MgHo2Fe2 (P4/mbm)

The starting structure is that of Ce2Pt2Cd (Cmmm), with Ce replaced by Ho, Pt replaced by Fe, and Cd replaced by Mg.

VASP relaxed the atoms and the lattice in PBE, with PBE PAW potentials (Mg, Fe_pv, Ho_3), a 520 eV cutoff, Gaussian smearing of 0.1 eV and 4×4×7 k-points along the computed cell's own vectors. The spins are collinear and spin–orbit coupling is left out, so no moment has an orbital part. An atom's moment is the part within a sphere round it, so the atoms' moments needn't add up to the cell's. In a test, such moments on V to Ni lay typically 0.2 to 0.4 μB from measured ordered moments. In a test, a search of spin orders like the one below ended with antiparallel spins for three in four known antiferromagnets, and with parallel ones for seven in eight ferromagnets.

Computing times, on virtual CPUs of a shared server
Method | k-points | Work | Runs | Total CPU time
PBE (VASP) | 4×4×7 | 1 cell of 10 atoms, relaxed | 7 | 5.5 h
A total includes any relaxation, mostly from another method's geometry, and further runs for band edges, spin states, other properties or references, whose cells and meshes can differ.

The 4f electrons of Ho are frozen in the core, as in Ho³⁺, so no computed moment includes theirs. By Hund's rules the free ion has 10 μB, from spin and orbit together, and a crystal's field can lower that. The PBE formation energy is against the pure elements, each relaxed by the same method, and has no fitted corrections. In a test on known compounds, such values lay typically 0.05 eV per atom from measured enthalpies, and over 0.18 in one case of ten. It doesn't show whether the crystal is stable against other compounds.

The crystal is tetragonal (P4/mbm). Its 10-atom cell in fractional coordinates:
a, b, c = 7.2, 7.2, 3.996 Å; α, β, γ = 90°, 90°, 90°
Mg 0.5 0 0
Mg 0 0.5 0
Fe 0.3903 0.3903 0
Fe 0.8903 0.1097 0
Fe 0.1097 0.8903 0
Fe 0.6097 0.6097 0
Ho 0.8234 0.8234 0.5
Ho 0.6766 0.3234 0.5
Ho 0.1766 0.1766 0.5
Ho 0.3234 0.6766 0.5

Spin moments in μB, without the 4f electrons of Ho, in the same order of atoms:
PBE: −0.02 −0.02 2.02 2.02 2.02 2.02 −0.30 −0.30 −0.30 −0.30

Property | Method and value
Net spin moment of the 10-atom cell, without the 4f electrons of Ho | PBE gives 6.60 μB
Formation energy | PBE gives −0.014 eV/atom
Volume | PBE gives 20.72 Å³ per atom

In PBE the state given has parallel spins, and no gap or one of under 0.1 eV. Its spins started with sizes of 3 μB on Fe. The crystal was first relaxed from a start with parallel spins, and two other patterns of signs were then tried at that geometry. The first state is the one given. The nearest other had antiparallel spins that cancel, and lay 55 meV per atom of Fe above it. An order that wasn't tried may lie lower. The relaxation kept the symmetry of the atoms and their starting spins. Any distortions of under 0.02 Å were then averaged out. The crystal started in the space group Cmmm and ended in P4/mbm.